Relaxed structures: InAgBr2

Hydrostatic pressure was applied to InAgBr2. The atoms and the lattice relaxed at each pressure.

InAgBr2 (R3m), at 1 GPa, relaxed in PBEsol (Quantum ESPRESSO):
{"group": "R3m", "cell": {"a": 4.191, "c": 26.044}, "sites": [["Ag", "3a", 0, 0, 0.8796], ["Br", "3a", 0, 0, 0.5075], ["Br", "3a", 0, 0, 0.9803], ["In", "3a", 0, 0, 0.3826]]}

InAgBr2 (R3m), at 2 GPa, relaxed in PBEsol (Quantum ESPRESSO):
{"group": "R3m", "cell": {"a": 3.925, "c": 26.964}, "sites": [["Ag", "3a", 0, 0, 0.8847], ["Br", "3a", 0, 0, 0.5017], ["Br", "3a", 0, 0, 0.9792], ["In", "3a", 0, 0, 0.3844]]}

InAgBr2 (R3m), at 3 GPa, relaxed in PBEsol (Quantum ESPRESSO):
{"group": "R3m", "cell": {"a": 3.753, "c": 27.393}, "sites": [["Ag", "3a", 0, 0, 0.113], ["Br", "3a", 0, 0, 0.0212], ["Br", "3a", 0, 0, 0.5014], ["In", "3a", 0, 0, 0.6143]]}

InAgBr2 (R3m), at 4 GPa, relaxed in PBEsol (Quantum ESPRESSO):
{"group": "R3m", "cell": {"a": 3.649, "c": 27.555}, "sites": [["Ag", "3a", 0, 0, 0.1119], ["Br", "3a", 0, 0, 0.0213], ["Br", "3a", 0, 0, 0.5033], ["In", "3a", 0, 0, 0.6135]]}
